Relaxed structures: In2Al3P4As

Films of In2Al3P4As with (11-20) faces were cut to different thicknesses. Each has the bulk's composition, and bare surfaces. Indices refer to the conventional cell of the ordered crystal (R3m). The in-plane lattice was held at the bulk's, and all atoms relaxed.

The (11-20) surface of In2Al3P4As (R3m), 4.0 Å film, relaxed in PBEsol (VASP):
20
Lattice="16.5374 0.0017 0 -0.9743 6.8815 0 0 0 15.0068" pbc="T T F"
P 8.491 2.496 6.186
P 1.658 3.902 6.19
As 11.637 5.406 6.218
P 15.447 1.229 6.425
P 4.787 6.714 6.401
Al 6.487 1.9 7.217
Al -0.344 3.295 7.218
In 9.356 4.615 7.214
In 2.533 6 7.241
Al 13.385 0.578 7.289
Al 12.898 4.019 7.718
In 9.843 1.174 7.793
In 3.02 2.559 7.766
Al 6 5.341 7.79
Al -0.831 6.735 7.789
P 5.274 3.273 8.606
P 14.96 4.669 8.582
P 2.145 0.462 8.816
As 12.124 1.965 8.788
P 8.004 5.937 8.82

The (11-20) surface of In2Al3P4As (R3m), 6.0 Å film, relaxed in PBEsol (VASP):
30
Lattice="16.5374 0.0017 0 -0.9743 6.8815 0 0 0 17.0135" pbc="T T F"
P 8.599 2.343 6.19
P 1.818 3.698 6.194
As 11.874 5.186 6.253
P 15.598 1.075 6.416
P 4.947 6.575 6.394
In 9.365 4.659 6.765
In 2.531 6.02 6.783
Al 13.393 0.572 6.928
Al 6.44 1.908 6.938
Al -0.346 3.275 6.939
Al 16.345 0.172 8.507
P 2.167 0.428 8.507
In 9.46 1.544 8.507
As 12.096 1.941 8.507
In 2.711 2.898 8.507
P 5.274 3.275 8.507
Al 12.627 4.383 8.507
P 15.021 4.639 8.507
Al 5.658 5.69 8.507
P 8.028 5.935 8.507
Al 13.393 0.572 10.086
Al 6.44 1.908 10.075
Al -0.346 3.275 10.074
In 9.365 4.659 10.248
In 2.531 6.02 10.23
P 15.598 1.075 10.598
P 4.947 6.575 10.62
P 8.599 2.343 10.823
P 1.818 3.698 10.819
As 11.874 5.186 10.761

The (11-20) surface of In2Al3P4As (R3m), 8.0 Å film, relaxed in PBEsol (VASP):
40
Lattice="16.5374 0.0017 0 -0.9743 6.8815 0 0 0 19.0203" pbc="T T F"
P 8.607 2.337 6.134
P 1.789 3.717 6.136
As 11.85 5.196 6.213
P 4.931 6.574 6.424
P 15.623 1.068 6.458
In 9.389 4.6 6.878
In 2.544 5.969 6.917
Al 6.512 1.868 7.044
Al 13.449 0.512 7.05
Al -0.302 3.246 7.059
In 9.584 1.458 8.32
In 2.812 2.827 8.3
Al 12.666 4.303 8.361
Al 5.705 5.615 8.435
Al 16.415 0.105 8.458
P 2.219 0.396 8.599
As 12.176 1.885 8.583
P 5.331 3.223 8.559
P 15.031 4.6 8.561
P 8.055 5.893 8.561
P 1.732 3.837 10.422
As 11.689 5.326 10.437
P 15.518 1.16 10.459
P 8.542 2.452 10.459
P 4.844 6.664 10.461
Al 6.193 2.174 10.585
Al 15.928 3.545 10.562
Al 13.154 0.862 10.659
In 9.097 4.899 10.7
In 2.325 6.268 10.72
Al 12.962 3.953 11.97
Al 6.025 5.309 11.976
Al -0.789 6.687 11.962
In 9.876 1.159 12.143
In 3.031 2.528 12.104
P 5.418 3.133 12.597
P 15.136 4.509 12.562
As 12.338 1.756 12.808
P 2.276 0.277 12.884
P 8.12 5.778 12.887
